Relaxed structures from a DFT study of Ge on In's site in InP (F-43m)

They can include metastable forms and reference structures, such as a clean host or a free molecule. Learned potentials proposed many of the starting structures, and made any amorphous part.

A periodic cell (GeIn26P27, charge +1), relaxed in r2SCAN+rVV10:
54
Lattice="-8.8286 0 8.8286 0 8.8286 8.8286 -8.8286 8.8286 0" pbc="T T T"
In -2.933 2.935 0.027
In -5.895 5.899 0.024
In -2.924 0.034 2.932
In -5.88 2.944 2.95
In -0.025 2.936 2.93
In -8.799 5.895 2.936
In -2.948 5.886 2.949
In -5.896 8.813 2.933
P -4.411 4.409 4.416
P -7.353 7.357 4.424
P -10.29 10.298 4.428
In -5.897 0.031 5.896
In -8.807 2.933 5.899
In -2.944 2.949 5.885
In -11.774 5.895 5.883
In -5.877 5.882 5.882
In -0.026 5.901 5.896
In -8.825 8.827 5.897
In -2.934 8.814 5.896
In -5.894 11.778 5.889
P -7.36 4.421 7.359
P -10.301 7.354 7.356
P -4.42 7.36 7.358
P -13.231 10.295 7.362
P -7.355 10.298 7.357
P -10.294 13.233 7.363
In -5.899 2.932 8.8
In -8.829 5.898 8.827
In -2.932 5.9 8.804
In -11.761 8.828 8.83
In -5.897 8.829 8.828
In -8.827 11.762 8.83
Ge -8.828 17.649 8.831
P -16.28 10.205 10.205
P -10.208 16.272 10.214
P -10.298 4.423 10.298
P -13.235 7.359 10.302
P -7.359 7.356 10.301
P -10.3 10.298 10.301
P -4.422 10.294 10.296
P -13.244 13.244 10.293
P -7.355 13.229 10.299
In -5.886 5.896 11.769
In -8.832 8.829 11.762
In -11.769 11.777 11.763
P -10.301 7.361 13.237
P -13.243 10.304 13.243
P -7.363 10.296 13.235
P -16.191 13.247 13.242
P -10.297 13.243 13.242
P -13.241 16.197 13.24
P -13.243 13.243 16.19
P -10.204 10.204 16.285
P -16.274 16.275 16.277

A periodic cell (GeIn26P27, charge -1), relaxed in r2SCAN+rVV10:
54
Lattice="-8.8286 0 8.8286 0 8.8286 8.8286 -8.8286 8.8286 0" pbc="T T T"
In -2.881 2.88 0.02
In -5.915 3.018 2.916
P -4.421 4.455 4.408
P -7.389 7.375 4.392
P -10.33 10.325 4.416
In -8.807 2.88 5.949
In -2.929 3.011 5.895
In -5.903 5.931 5.871
In -8.85 8.854 5.874
In -2.877 8.83 5.953
P -10.308 7.359 7.348
P -13.234 10.328 7.328
P -7.352 4.432 7.354
P -4.42 7.359 7.373
P -7.368 10.308 7.359
P -10.289 13.31 7.369
In -5.912 2.926 8.822
In -8.831 5.901 8.825
In -5.888 8.848 8.838
In -11.779 8.854 8.809
In -8.835 11.804 8.823
In -11.796 14.731 8.892
Ge -8.758 17.446 8.9
P -16.276 10.27 10.203
P -10.303 4.433 10.303
P -13.259 7.373 10.27
P -7.351 7.355 10.307
P -10.296 10.308 10.294
P -4.437 10.322 10.324
P -13.264 13.2 10.305
P -7.384 13.316 10.273
P -10.413 16.239 10.366
In -8.834 2.924 11.739
In -14.758 8.864 11.725
In -11.782 5.93 11.757
In -8.817 8.848 11.773
In -3.012 8.828 11.825
In -11.779 11.764 11.791
In -14.716 14.692 11.772
In -8.917 14.743 11.771
P -10.281 7.359 13.241
P -7.33 10.321 13.225
P -16.184 13.199 13.223
P -13.241 16.134 13.246
P -13.225 10.249 13.262
P -10.279 13.184 13.286
In -5.828 8.829 14.651
In -14.697 11.764 14.707
In -17.592 14.734 14.696
In -11.769 14.682 14.716
P -16.111 16.239 16.081
P -13.2 13.184 16.205
P -10.148 10.17 16.34
In -14.709 14.74 17.573

A periodic cell (GeIn26P27, atomic moments summing to 0.5 μB), relaxed in r2SCAN+rVV10:
54
Lattice="-8.8286 0 8.8286 0 8.8286 8.8286 -8.8286 8.8286 0" pbc="T T T"
In -2.91 2.923 0.03
In -5.893 2.968 2.937
In -11.777 8.834 2.955
P -4.412 4.423 4.416
P -7.362 7.367 4.41
P -10.302 10.31 4.419
In -8.801 2.92 5.922
In -2.931 2.969 5.893
In -5.88 5.906 5.879
In -14.701 8.832 5.879
In -8.829 8.842 5.888
In -2.905 8.831 5.928
P -7.348 4.432 7.361
P -10.3 7.361 7.356
P -4.41 7.362 7.369
P -13.233 10.31 7.351
P -7.356 10.309 7.36
P -10.29 13.268 7.366
In -5.893 2.938 8.818
In -14.717 5.907 8.811
In -8.826 5.901 8.831
In -11.768 8.841 8.826
In -5.886 8.842 8.832
In -8.825 11.787 8.83
In -11.763 14.735 8.85
Ge -8.804 17.599 8.854
P -16.275 10.251 10.206
P -10.299 4.435 10.309
P -13.246 7.369 10.296
P -7.35 7.361 10.305
P -10.294 10.306 10.301
P -4.418 10.306 10.312
P -13.246 13.235 10.304
P -7.362 13.269 10.296
P -10.274 16.267 10.27
In -14.742 8.845 11.744
In -8.838 2.939 11.757
In -11.777 5.91 11.78
In -8.825 8.837 11.771
In -11.769 11.775 11.78
In -14.708 14.72 11.776
In -8.849 14.735 11.768
P -7.347 10.304 13.239
P -16.183 13.235 13.237
P -13.237 16.177 13.248
P -10.288 7.363 13.252
P -13.233 10.281 13.253
P -10.284 13.222 13.265
In -14.705 11.778 14.716
In -17.632 14.737 14.727
In -11.77 14.709 14.715
P -13.22 13.225 16.202
P -16.211 16.269 16.218
P -10.183 10.216 16.306

A periodic cell (GeIn63P64, charge +1), relaxed in r2SCAN+rVV10:
128
Lattice="-11.7714 0 11.7714 0 11.7714 11.7714 -11.7714 11.7714 0" pbc="T T T"
In -2.927 2.928 0.029
In -5.887 5.887 0.003
In -8.844 8.845 0.03
Ge -11.771 11.769 0.001
In -2.925 0.031 2.928
In -5.889 2.947 2.948
In -0.028 2.929 2.927
In -8.822 5.88 2.95
In -2.947 5.89 2.948
In -11.741 8.844 2.929
In -5.881 8.823 2.949
In -8.844 11.745 2.928
P -4.412 4.412 4.415
P -7.355 7.354 4.417
P -10.299 10.3 4.425
P -13.237 13.239 4.426
In -5.885 0.002 5.886
In -8.824 2.946 5.882
In -2.946 2.947 5.891
In -11.768 5.887 5.886
In -5.885 5.883 5.888
In -0.003 5.887 5.887
In -14.712 8.832 5.885
In -8.822 8.822 5.892
In -2.948 8.824 5.882
In -11.768 11.771 5.902
In -5.887 11.769 5.886
In -8.83 14.715 5.887
P -7.357 4.411 7.359
P -10.302 7.357 7.361
P -4.414 7.355 7.359
P -13.243 10.297 7.36
P -7.358 10.301 7.361
P -16.183 13.239 7.36
P -10.296 13.245 7.361
P -13.239 16.182 7.361
In -8.844 0.03 8.844
In -11.745 2.928 8.845
In -5.881 2.946 8.825
In -14.713 5.886 8.83
In -8.824 5.89 8.825
In -2.947 5.881 8.825
In -17.657 8.832 8.83
In -11.77 8.832 8.832
In -5.89 8.823 8.825
In -0.029 8.845 8.844
In -2.928 11.746 8.845
In -14.71 11.772 8.832
In -8.831 11.771 8.833
In -11.771 14.712 8.832
In -5.887 14.715 8.831
In -8.831 17.659 8.831
P -10.304 4.422 10.303
P -13.245 7.359 10.298
P -7.359 7.357 10.304
P -16.183 10.297 10.299
P -10.3 10.3 10.302
P -4.423 10.302 10.302
P -19.119 13.238 10.305
P -13.241 13.241 10.302
P -7.359 13.245 10.298
P -16.183 16.182 10.303
P -10.296 16.183 10.299
P -13.239 19.117 10.304
In -8.845 2.928 11.743
In -2.927 8.845 11.743
In -11.772 5.903 11.772
In -5.885 5.887 11.77
In -14.712 8.832 11.773
In -8.831 8.832 11.771
In -17.641 11.771 11.774
In -11.771 11.772 11.772
In -5.901 11.772 11.771
In -14.711 14.712 11.771
In -8.831 14.712 11.773
In -11.77 17.642 11.773
P -22.167 13.146 13.148
P -13.239 4.423 13.24
P -16.183 7.358 13.241
P -10.297 7.358 13.246
P -19.119 10.301 13.243
P -13.242 10.3 13.243
P -7.359 10.297 13.245
P -16.183 13.244 13.246
P -10.3 13.241 13.243
P -4.423 13.239 13.24
P -19.146 16.167 13.239
P -13.244 16.182 13.246
P -7.358 16.181 13.242
P -16.166 19.147 13.239
P -10.3 19.117 13.243
P -13.148 22.164 13.15
In -8.83 5.886 14.713
In -11.772 8.832 14.712
In -5.884 8.832 14.713
In -14.712 11.771 14.712
In -8.831 11.772 14.712
In -17.657 14.715 14.712
In -11.771 14.711 14.712
In -14.712 17.658 14.713
P -13.241 7.358 16.185
P -16.184 10.301 16.185
P -10.299 10.297 16.184
P -19.147 13.24 16.168
P -13.246 13.245 16.184
P -7.358 13.239 16.185
P -22.075 16.168 16.169
P -16.187 16.187 16.186
P -10.302 16.181 16.185
P -19.128 19.129 16.186
P -13.238 19.147 16.167
P -16.165 22.075 16.167
In -11.774 11.771 17.642
In -8.83 8.832 17.658
In -14.713 14.715 17.657
In -17.657 17.66 17.657
P -13.243 10.302 19.12
P -16.168 13.239 19.147
P -10.305 13.239 19.12
P -19.128 16.188 19.129
P -13.239 16.167 19.146
P -22.075 19.148 19.149
P -16.186 19.128 19.128
P -19.147 22.075 19.148
P -16.168 16.168 22.076
P -19.148 19.148 22.076
P -13.147 13.146 22.169
P -22.165 22.165 22.166

A periodic cell (GeIn63P64, atomic moments summing to 0.6 μB), relaxed in r2SCAN+rVV10:
128
Lattice="-11.7714 0 11.7714 0 11.7714 11.7714 -11.7714 11.7714 0" pbc="T T T"
In -2.921 2.919 0.014
In -5.881 5.88 0.002
In -5.888 2.947 2.947
In -0.006 2.926 2.927
In -8.832 5.895 2.94
In -14.708 11.768 2.938
In -8.846 11.766 2.926
P -4.416 4.422 4.415
P -7.361 7.366 4.411
P -10.306 10.303 4.412
P -13.246 13.243 4.415
In -8.826 2.947 5.884
In -2.945 2.949 5.886
In -11.771 5.88 5.891
In -5.887 5.897 5.885
In -8.832 8.834 5.885
In -17.655 11.768 5.887
In -11.775 11.774 5.888
In -5.883 11.77 5.889
In -8.827 14.707 5.882
In -11.768 17.654 5.885
P -7.356 4.421 7.355
P -10.301 7.359 7.357
P -4.413 7.365 7.359
P -13.245 10.298 7.357
P -7.36 10.301 7.359
P -16.185 13.245 7.358
P -10.302 13.243 7.358
P -13.244 16.188 7.36
In -5.885 2.949 8.826
In -8.827 5.892 8.828
In -2.941 5.895 8.83
In -11.773 8.828 8.83
In -5.887 8.833 8.831
In -14.714 11.772 8.829
In -8.83 11.773 8.831
In -11.773 14.715 8.83
In -5.875 14.707 8.833
In -8.824 17.651 8.829
In -11.759 2.919 8.853
In -2.92 11.76 8.854
P -10.297 4.416 10.302
P -13.243 7.352 10.3
P -7.355 7.359 10.303
P -16.185 10.298 10.298
P -10.3 10.298 10.301
P -4.414 10.3 10.308
P -19.127 13.242 10.296
P -13.241 13.241 10.301
P -7.357 13.243 10.302
P -16.182 16.188 10.298
P -10.301 16.185 10.302
P -13.239 19.137 10.304
In -8.844 2.925 11.766
In -11.77 5.886 11.773
In -20.606 8.838 11.767
In -14.713 8.828 11.771
In -8.829 8.828 11.774
In -17.654 11.774 11.768
In -11.771 11.77 11.773
In -5.888 11.773 11.775
In -14.713 14.715 11.77
In -8.83 14.714 11.774
In -17.657 17.654 11.774
In -11.772 17.658 11.771
In -14.706 20.61 11.778
Ge -11.767 23.53 11.776
P -13.242 4.417 13.246
P -16.186 7.36 13.243
P -10.297 7.353 13.247
P -19.13 10.303 13.237
P -13.242 10.298 13.244
P -7.355 10.296 13.247
P -22.134 13.181 13.182
P -16.184 13.243 13.242
P -10.3 13.241 13.244
P -4.416 13.241 13.249
P -19.134 16.17 13.238
P -13.241 16.185 13.243
P -7.361 16.188 13.246
P -16.178 19.127 13.246
P -10.305 19.137 13.238
P -13.197 22.122 13.199
In -14.715 5.893 14.717
In -17.658 8.834 14.712
In -11.769 8.828 14.715
In -14.712 11.773 14.714
In -8.828 11.771 14.716
In -17.661 14.707 14.716
In -11.77 14.714 14.714
In -20.6 17.644 14.714
In -14.715 17.651 14.719
In -17.657 20.592 14.718
In -11.777 20.609 14.708
P -13.24 7.359 16.189
P -16.184 10.301 16.184
P -10.296 10.296 16.189
P -19.137 13.231 16.178
P -13.241 13.243 16.187
P -7.356 13.241 16.188
P -22.076 16.17 16.18
P -16.182 16.171 16.189
P -10.298 16.188 16.183
P -19.126 19.113 16.188
P -13.241 19.126 16.183
P -16.18 22.064 16.185
In -14.712 8.833 17.657
In -11.768 11.771 17.656
In -14.711 14.706 17.669
In -17.654 17.642 17.661
In -20.596 20.591 17.659
In -14.714 20.591 17.66
P -13.236 10.3 19.131
P -16.171 13.228 19.145
P -10.295 13.24 19.128
P -19.126 16.171 19.133
P -13.231 16.166 19.143
P -22.068 19.127 19.137
P -16.181 19.113 19.133
P -19.128 22.064 19.134
In -14.709 17.64 20.606
In -23.536 20.61 20.609
In -17.654 20.591 20.601
In -20.604 23.538 20.606
P -13.174 13.175 22.142
P -16.172 16.166 22.084
P -19.131 19.126 22.073
P -22.115 22.122 22.118

A periodic cell (GeIn26P27, charge +1), relaxed in HSE06:
54
Lattice="-8.8286 0 8.8286 0 8.8286 8.8286 -8.8286 8.8286 0" pbc="T T T"
In -2.933 2.935 0.027
In -5.895 5.899 0.024
In -2.924 0.034 2.932
In -5.88 2.944 2.95
In -0.025 2.936 2.93
In -8.799 5.895 2.936
In -2.948 5.886 2.949
In -5.896 8.813 2.933
P -4.411 4.409 4.416
P -7.353 7.357 4.424
P -10.29 10.298 4.428
In -5.897 0.031 5.896
In -8.807 2.933 5.899
In -2.944 2.949 5.885
In -11.774 5.895 5.883
In -5.877 5.882 5.882
In -0.026 5.901 5.896
In -8.825 8.827 5.897
In -2.934 8.814 5.896
In -5.894 11.778 5.889
P -7.36 4.421 7.359
P -10.301 7.354 7.356
P -4.42 7.36 7.358
P -13.231 10.295 7.362
P -7.355 10.298 7.357
P -10.294 13.233 7.363
In -5.899 2.932 8.8
In -8.829 5.898 8.827
In -2.932 5.9 8.804
In -11.761 8.828 8.83
In -5.897 8.829 8.828
In -8.827 11.762 8.83
Ge -8.828 17.649 8.831
P -16.28 10.205 10.205
P -10.208 16.272 10.214
P -10.298 4.423 10.298
P -13.235 7.359 10.302
P -7.359 7.356 10.301
P -10.3 10.298 10.301
P -4.422 10.294 10.296
P -13.244 13.244 10.293
P -7.355 13.229 10.299
In -5.886 5.896 11.769
In -8.832 8.829 11.762
In -11.769 11.777 11.763
P -10.301 7.361 13.237
P -13.243 10.304 13.243
P -7.363 10.296 13.235
P -16.191 13.247 13.242
P -10.297 13.243 13.242
P -13.241 16.197 13.24
P -13.243 13.243 16.19
P -10.204 10.204 16.285
P -16.274 16.275 16.277

A periodic cell (GeIn26P27, net moment 1 μB), relaxed in HSE06:
54
Lattice="-8.8286 0 8.8286 0 8.8286 8.8286 -8.8286 8.8286 0" pbc="T T T"
In -2.913 2.915 0.022
In -0.016 2.93 2.924
In -5.9 2.974 2.933
P -4.418 4.427 4.411
P -7.372 7.363 4.411
P -10.313 10.308 4.418
In -5.866 0.003 5.865
In -8.807 2.916 5.916
In -2.938 2.976 5.891
In -5.889 5.905 5.877
In -8.838 8.843 5.885
In -2.911 8.818 5.92
P -13.238 10.308 7.346
P -7.355 4.426 7.355
P -10.303 7.357 7.354
P -4.42 7.358 7.369
P -7.361 10.306 7.358
P -10.292 13.27 7.363
In -5.904 2.933 8.811
In -8.832 5.896 8.826
In -2.947 5.901 8.849
In -11.77 8.843 8.82
In -5.893 8.841 8.832
In -8.832 11.785 8.827
Ge -8.806 17.581 8.85
P -16.268 10.244 10.213
P -10.302 4.424 10.303
P -13.243 7.365 10.287
P -7.357 7.356 10.301
P -10.3 10.305 10.299
P -4.424 10.305 10.311
P -13.255 13.224 10.3
P -7.367 13.27 10.288
P -10.305 16.251 10.289
In -14.739 8.832 11.746
In -11.778 5.906 11.77
In -5.893 5.878 11.767
In -8.825 8.84 11.767
In -2.97 8.829 11.793
In -11.776 11.773 11.778
In -8.856 14.732 11.766
P -10.289 7.359 13.241
P -13.233 10.273 13.248
P -7.347 10.303 13.237
P -16.186 13.222 13.235
P -13.244 16.156 13.246
P -10.289 13.218 13.261
In -14.707 11.768 14.71
In -17.635 14.732 14.712
In -11.768 14.701 14.718
P -13.226 13.215 16.196
P -16.191 16.25 16.184
P -10.195 10.21 16.292
In -14.715 14.732 17.631

A periodic cell (GeIn26P27, charge -1), relaxed in HSE06:
54
Lattice="-8.8286 0 8.8286 0 8.8286 8.8286 -8.8286 8.8286 0" pbc="T T T"
In -2.882 2.882 0.013
In -5.915 3.011 2.915
P -4.421 4.449 4.406
P -7.385 7.374 4.393
P -10.327 10.325 4.415
In -8.816 2.882 5.948
In -2.931 3.005 5.895
In -5.901 5.927 5.873
In -8.848 8.854 5.874
P -10.307 7.358 7.348
P -13.236 10.327 7.332
P -7.353 4.429 7.351
P -4.418 7.361 7.371
P -7.367 10.31 7.359
P -10.292 13.308 7.366
In -5.911 2.929 8.825
In -8.832 5.896 8.825
In -5.888 8.847 8.837
In -11.779 8.853 8.81
In -8.835 11.808 8.822
In -11.797 14.732 8.891
Ge -8.757 17.449 8.901
P -16.266 10.281 10.212
P -10.305 4.428 10.304
P -13.26 7.374 10.273
P -7.353 7.354 10.306
P -10.297 10.31 10.293
P -4.434 10.324 10.319
P -13.262 13.201 10.305
P -7.381 13.316 10.276
P -10.422 16.23 10.375
In -8.83 2.927 11.742
In -14.756 8.865 11.728
In -11.781 5.927 11.758
In -8.819 8.848 11.772
In -3.012 8.828 11.823
In -11.779 11.764 11.793
In -14.716 14.691 11.772
In -8.914 14.744 11.771
P -10.284 7.361 13.243
P -7.337 10.322 13.227
P -16.184 13.201 13.226
P -13.241 16.135 13.246
P -13.224 10.249 13.262
P -10.278 13.188 13.283
In -5.83 8.83 14.65
In -14.695 11.763 14.707
In -17.593 14.734 14.695
In -11.769 14.681 14.716
In -11.707 8.834 14.78
P -16.103 16.231 16.072
P -13.202 13.186 16.205
P -10.155 10.177 16.333
In -14.709 14.741 17.575

A periodic cell (GeIn26P27, charge +1), relaxed in DD-RSH-CAM:
54
Lattice="-8.8286 0 8.8286 0 8.8286 8.8286 -8.8286 8.8286 0" pbc="T T T"
In -2.933 2.935 0.027
In -5.895 5.899 0.024
In -2.924 0.034 2.932
In -5.88 2.944 2.95
In -0.025 2.936 2.93
In -8.799 5.895 2.936
In -2.948 5.886 2.949
In -5.896 8.813 2.933
P -4.411 4.409 4.416
P -7.353 7.357 4.424
P -10.29 10.298 4.428
In -5.897 0.031 5.896
In -8.807 2.933 5.899
In -2.944 2.949 5.885
In -11.774 5.895 5.883
In -5.877 5.882 5.882
In -0.026 5.901 5.896
In -8.825 8.827 5.897
In -2.934 8.814 5.896
In -5.894 11.778 5.889
P -7.36 4.421 7.359
P -10.301 7.354 7.356
P -4.42 7.36 7.358
P -13.231 10.295 7.362
P -7.355 10.298 7.357
P -10.294 13.233 7.363
In -5.899 2.932 8.8
In -8.829 5.898 8.827
In -2.932 5.9 8.804
In -11.761 8.828 8.83
In -5.897 8.829 8.828
In -8.827 11.762 8.83
Ge -8.828 17.649 8.831
P -16.28 10.205 10.205
P -10.208 16.272 10.214
P -10.298 4.423 10.298
P -13.235 7.359 10.302
P -7.359 7.356 10.301
P -10.3 10.298 10.301
P -4.422 10.294 10.296
P -13.244 13.244 10.293
P -7.355 13.229 10.299
In -5.886 5.896 11.769
In -8.832 8.829 11.762
In -11.769 11.777 11.763
P -10.301 7.361 13.237
P -13.243 10.304 13.243
P -7.363 10.296 13.235
P -16.191 13.247 13.242
P -10.297 13.243 13.242
P -13.241 16.197 13.24
P -13.243 13.243 16.19
P -10.204 10.204 16.285
P -16.274 16.275 16.277

A periodic cell (GeIn26P27, net moment 1 μB), relaxed in DD-RSH-CAM:
54
Lattice="-8.8286 0 8.8286 0 8.8286 8.8286 -8.8286 8.8286 0" pbc="T T T"
In -2.913 2.915 0.022
In -0.016 2.93 2.924
In -5.9 2.974 2.933
P -4.418 4.427 4.411
P -7.372 7.363 4.411
P -10.313 10.308 4.418
In -5.866 0.003 5.865
In -8.807 2.916 5.916
In -2.938 2.976 5.891
In -5.889 5.905 5.877
In -8.838 8.843 5.885
In -2.911 8.818 5.92
P -13.238 10.308 7.346
P -7.355 4.426 7.355
P -10.303 7.357 7.354
P -4.42 7.358 7.369
P -7.361 10.306 7.358
P -10.292 13.27 7.363
In -5.904 2.933 8.811
In -8.832 5.896 8.826
In -2.947 5.901 8.849
In -11.77 8.843 8.82
In -5.893 8.841 8.832
In -8.832 11.785 8.827
Ge -8.806 17.581 8.85
P -16.268 10.244 10.213
P -10.302 4.424 10.303
P -13.243 7.365 10.287
P -7.357 7.356 10.301
P -10.3 10.305 10.299
P -4.424 10.305 10.311
P -13.255 13.224 10.3
P -7.367 13.27 10.288
P -10.305 16.251 10.289
In -14.739 8.832 11.746
In -11.778 5.906 11.77
In -5.893 5.878 11.767
In -8.825 8.84 11.767
In -2.97 8.829 11.793
In -11.776 11.773 11.778
In -8.856 14.732 11.766
P -10.289 7.359 13.241
P -13.233 10.273 13.248
P -7.347 10.303 13.237
P -16.186 13.222 13.235
P -13.244 16.156 13.246
P -10.289 13.218 13.261
In -14.707 11.768 14.71
In -17.635 14.732 14.712
In -11.768 14.701 14.718
P -13.226 13.215 16.196
P -16.191 16.25 16.184
P -10.195 10.21 16.292
In -14.715 14.732 17.631

A periodic cell (GeIn26P27, charge -1), relaxed in DD-RSH-CAM:
54
Lattice="-8.8286 0 8.8286 0 8.8286 8.8286 -8.8286 8.8286 0" pbc="T T T"
In -2.881 2.88 0.02
In -5.915 3.018 2.916
P -4.421 4.455 4.408
P -7.389 7.375 4.392
P -10.33 10.325 4.416
In -8.807 2.88 5.949
In -2.929 3.011 5.895
In -5.903 5.931 5.871
In -8.85 8.854 5.874
In -2.877 8.83 5.953
P -10.308 7.359 7.348
P -13.234 10.328 7.328
P -7.352 4.432 7.354
P -4.42 7.359 7.373
P -7.368 10.308 7.359
P -10.289 13.31 7.369
In -5.912 2.926 8.822
In -8.831 5.901 8.825
In -5.888 8.848 8.838
In -11.779 8.854 8.809
In -8.835 11.804 8.823
In -11.796 14.731 8.892
Ge -8.758 17.446 8.9
P -16.276 10.27 10.203
P -10.303 4.433 10.303
P -13.259 7.373 10.27
P -7.351 7.355 10.307
P -10.296 10.308 10.294
P -4.437 10.322 10.324
P -13.264 13.2 10.305
P -7.384 13.316 10.273
P -10.413 16.239 10.366
In -8.834 2.924 11.739
In -14.758 8.864 11.725
In -11.782 5.93 11.757
In -8.817 8.848 11.773
In -3.012 8.828 11.825
In -11.779 11.764 11.791
In -14.716 14.692 11.772
In -8.917 14.743 11.771
P -10.281 7.359 13.241
P -7.33 10.321 13.225
P -16.184 13.199 13.223
P -13.241 16.134 13.246
P -13.225 10.249 13.262
P -10.279 13.184 13.286
In -5.828 8.829 14.651
In -14.697 11.764 14.707
In -17.592 14.734 14.696
In -11.769 14.682 14.716
P -16.111 16.239 16.081
P -13.2 13.184 16.205
P -10.148 10.17 16.34
In -14.709 14.74 17.573
